Relaxed structures: Pd2AuZn3

Hydrostatic pressure was applied to Pd2AuZn3. The atoms and the lattice relaxed at each pressure.

Pd2AuZn3 (P4/mmm), relaxed in LDA (Quantum ESPRESSO):
{"group": "P4/mmm", "cell": {"a": 2.882, "c": 9.957}, "sites": [["Au", "1a", 0, 0, 0], ["Pd", "2g", 0, 0, 0.3393], ["Zn", "1d", 0.5, 0.5, 0.5], ["Zn", "2h", 0.5, 0.5, 0.1781]]}

Pd2AuZn3 (P4/mmm), relaxed in LAK (VASP):
{"group": "P4/mmm", "cell": {"a": 3.032, "c": 10.179}, "sites": [["Au", "1a", 0, 0, 0], ["Pd", "2g", 0, 0, 0.34], ["Zn", "1d", 0.5, 0.5, 0.5], ["Zn", "2h", 0.5, 0.5, 0.18]]}

Pd2AuZn3 (P4/mmm), relaxed in OFR2 (VASP):
{"group": "P4/mmm", "cell": {"a": 2.91, "c": 10.149}, "sites": [["Au", "1a", 0, 0, 0], ["Pd", "2g", 0, 0, 0.3394], ["Zn", "1d", 0.5, 0.5, 0.5], ["Zn", "2h", 0.5, 0.5, 0.1786]]}

Pd2AuZn3 (P4/mmm), relaxed in HISS (our DFT code):
{"group": "P4/mmm", "cell": {"a": 2.936, "c": 10.203}, "sites": [["Au", "1a", 0, 0, 0], ["Pd", "2g", 0, 0, 0.34], ["Zn", "1d", 0.5, 0.5, 0.5], ["Zn", "2h", 0.5, 0.5, 0.18]]}

Pd2AuZn3 (P4/mmm), relaxed in AM05 (SIESTA):
{"group": "P4/mmm", "cell": {"a": 2.93, "c": 9.911}, "sites": [["Au", "1a", 0, 0, 0], ["Pd", "2g", 0, 0, 0.3407], ["Zn", "1d", 0.5, 0.5, 0.5], ["Zn", "2h", 0.5, 0.5, 0.1803]]}

Pd2AuZn3 (P4/mmm), at 2.5 GPa, relaxed in r2SCAN (our DFT code):
{"group": "P4/mmm", "cell": {"a": 2.935, "c": 9.948}, "sites": [["Au", "1a", 0, 0, 0], ["Pd", "2g", 0, 0, 0.3395], ["Zn", "1d", 0.5, 0.5, 0.5], ["Zn", "2h", 0.5, 0.5, 0.1785]]}

Pd2AuZn3 (P4/mmm), at 2.5 GPa, relaxed in PBEsol (our DFT code):
{"group": "P4/mmm", "cell": {"a": 2.896, "c": 10.05}, "sites": [["Au", "1a", 0, 0, 0], ["Pd", "2g", 0, 0, 0.3393], ["Zn", "1d", 0.5, 0.5, 0.5], ["Zn", "2h", 0.5, 0.5, 0.1782]]}

Pd2AuZn3 (P4/mmm), at 2.5 GPa, relaxed in LAK (VASP):
{"group": "P4/mmm", "cell": {"a": 3.016, "c": 10.07}, "sites": [["Au", "1a", 0, 0, 0], ["Pd", "2g", 0, 0, 0.3386], ["Zn", "1d", 0.5, 0.5, 0.5], ["Zn", "2h", 0.5, 0.5, 0.1765]]}

Pd2AuZn3 (P4/mmm), at 2.5 GPa, relaxed in OFR2 (VASP):
{"group": "P4/mmm", "cell": {"a": 2.897, "c": 10.081}, "sites": [["Au", "1a", 0, 0, 0], ["Pd", "2g", 0, 0, 0.3393], ["Zn", "1d", 0.5, 0.5, 0.5], ["Zn", "2h", 0.5, 0.5, 0.1782]]}

Pd2AuZn3 (P4/mmm), at 2.5 GPa, relaxed in HSE06 (our DFT code):
{"group": "P4/mmm", "cell": {"a": 2.923, "c": 10.191}, "sites": [["Au", "1a", 0, 0, 0], ["Pd", "2g", 0, 0, 0.3398], ["Zn", "1d", 0.5, 0.5, 0.5], ["Zn", "2h", 0.5, 0.5, 0.1795]]}

Pd2AuZn3 (P4/mmm), at 2.5 GPa, relaxed in HISS (our DFT code):
{"group": "P4/mmm", "cell": {"a": 2.92, "c": 10.144}, "sites": [["Au", "1a", 0, 0, 0], ["Pd", "2g", 0, 0, 0.3399], ["Zn", "1d", 0.5, 0.5, 0.5], ["Zn", "2h", 0.5, 0.5, 0.1796]]}

Pd2AuZn3 (P4/mmm), at 2.5 GPa, relaxed in AM05 (SIESTA):
{"group": "P4/mmm", "cell": {"a": 2.916, "c": 9.859}, "sites": [["Au", "1a", 0, 0, 0], ["Pd", "2g", 0, 0, 0.3404], ["Zn", "1d", 0.5, 0.5, 0.5], ["Zn", "2h", 0.5, 0.5, 0.1799]]}

Pd2AuZn3 (P4/mmm), at 5 GPa, relaxed in r2SCAN (our DFT code):
{"group": "P4/mmm", "cell": {"a": 2.922, "c": 9.894}, "sites": [["Au", "1a", 0, 0, 0], ["Pd", "2g", 0, 0, 0.3394], ["Zn", "1d", 0.5, 0.5, 0.5], ["Zn", "2h", 0.5, 0.5, 0.1783]]}

Pd2AuZn3 (P4/mmm), at 5 GPa, relaxed in PBEsol (our DFT code):
{"group": "P4/mmm", "cell": {"a": 2.884, "c": 9.991}, "sites": [["Au", "1a", 0, 0, 0], ["Pd", "2g", 0, 0, 0.3392], ["Zn", "1d", 0.5, 0.5, 0.5], ["Zn", "2h", 0.5, 0.5, 0.1779]]}

Pd2AuZn3 (P4/mmm), at 5 GPa, relaxed in LAK (VASP):
{"group": "P4/mmm", "cell": {"a": 3.003, "c": 9.995}, "sites": [["Au", "1a", 0, 0, 0], ["Pd", "2g", 0, 0, 0.3384], ["Zn", "1d", 0.5, 0.5, 0.5], ["Zn", "2h", 0.5, 0.5, 0.1757]]}

Pd2AuZn3 (P4/mmm), at 5 GPa, relaxed in OFR2 (VASP):
{"group": "P4/mmm", "cell": {"a": 2.886, "c": 10.006}, "sites": [["Au", "1a", 0, 0, 0], ["Pd", "2g", 0, 0, 0.3391], ["Zn", "1d", 0.5, 0.5, 0.5], ["Zn", "2h", 0.5, 0.5, 0.1778]]}

Pd2AuZn3 (P4/mmm), at 5 GPa, relaxed in HSE06 (our DFT code):
{"group": "P4/mmm", "cell": {"a": 2.908, "c": 10.133}, "sites": [["Au", "1a", 0, 0, 0], ["Pd", "2g", 0, 0, 0.3397], ["Zn", "1d", 0.5, 0.5, 0.5], ["Zn", "2h", 0.5, 0.5, 0.1792]]}

Pd2AuZn3 (P4/mmm), at 5 GPa, relaxed in HISS (our DFT code):
{"group": "P4/mmm", "cell": {"a": 2.905, "c": 10.086}, "sites": [["Au", "1a", 0, 0, 0], ["Pd", "2g", 0, 0, 0.3398], ["Zn", "1d", 0.5, 0.5, 0.5], ["Zn", "2h", 0.5, 0.5, 0.1793]]}

Pd2AuZn3 (P4/mmm), at 5 GPa, relaxed in AM05 (SIESTA):
{"group": "P4/mmm", "cell": {"a": 2.911, "c": 9.75}, "sites": [["Au", "1a", 0, 0, 0], ["Pd", "2g", 0, 0, 0.3403], ["Zn", "1d", 0.5, 0.5, 0.5], ["Zn", "2h", 0.5, 0.5, 0.18]]}

Pd2AuZn3 (P4/mmm), at 10 GPa, relaxed in r2SCAN (our DFT code):
{"group": "P4/mmm", "cell": {"a": 2.897, "c": 9.796}, "sites": [["Au", "1a", 0, 0, 0], ["Pd", "2g", 0, 0, 0.3392], ["Zn", "1d", 0.5, 0.5, 0.5], ["Zn", "2h", 0.5, 0.5, 0.1778]]}

Pd2AuZn3 (P4/mmm), at 10 GPa, relaxed in PBEsol (our DFT code):
{"group": "P4/mmm", "cell": {"a": 2.862, "c": 9.89}, "sites": [["Au", "1a", 0, 0, 0], ["Pd", "2g", 0, 0, 0.339], ["Zn", "1d", 0.5, 0.5, 0.5], ["Zn", "2h", 0.5, 0.5, 0.1775]]}

Pd2AuZn3 (P4/mmm), at 10 GPa, relaxed in LDA (Quantum ESPRESSO):
{"group": "P4/mmm", "cell": {"a": 2.842, "c": 9.747}, "sites": [["Au", "1a", 0, 0, 0], ["Pd", "2g", 0, 0, 0.3389], ["Zn", "1d", 0.5, 0.5, 0.5], ["Zn", "2h", 0.5, 0.5, 0.1772]]}

Pd2AuZn3 (P4/mmm), at 10 GPa, relaxed in LAK (VASP):
{"group": "P4/mmm", "cell": {"a": 2.966, "c": 9.911}, "sites": [["Au", "1a", 0, 0, 0], ["Pd", "2g", 0, 0, 0.3386], ["Zn", "1d", 0.5, 0.5, 0.5], ["Zn", "2h", 0.5, 0.5, 0.1765]]}

Pd2AuZn3 (P4/mmm), at 10 GPa, relaxed in OFR2 (VASP):
{"group": "P4/mmm", "cell": {"a": 2.865, "c": 9.898}, "sites": [["Au", "1a", 0, 0, 0], ["Pd", "2g", 0, 0, 0.3389], ["Zn", "1d", 0.5, 0.5, 0.5], ["Zn", "2h", 0.5, 0.5, 0.1774]]}

Pd2AuZn3 (P4/mmm), at 10 GPa, relaxed in HSE06 (our DFT code):
{"group": "P4/mmm", "cell": {"a": 2.882, "c": 10.032}, "sites": [["Au", "1a", 0, 0, 0], ["Pd", "2g", 0, 0, 0.3395], ["Zn", "1d", 0.5, 0.5, 0.5], ["Zn", "2h", 0.5, 0.5, 0.1788]]}

Pd2AuZn3 (P4/mmm), at 10 GPa, relaxed in HISS (our DFT code):
{"group": "P4/mmm", "cell": {"a": 2.879, "c": 9.986}, "sites": [["Au", "1a", 0, 0, 0], ["Pd", "2g", 0, 0, 0.3396], ["Zn", "1d", 0.5, 0.5, 0.5], ["Zn", "2h", 0.5, 0.5, 0.1788]]}

Pd2AuZn3 (P4/mmm), at 10 GPa, relaxed in AM05 (SIESTA):
{"group": "P4/mmm", "cell": {"a": 2.888, "c": 9.667}, "sites": [["Au", "1a", 0, 0, 0], ["Pd", "2g", 0, 0, 0.3399], ["Zn", "1d", 0.5, 0.5, 0.5], ["Zn", "2h", 0.5, 0.5, 0.179]]}
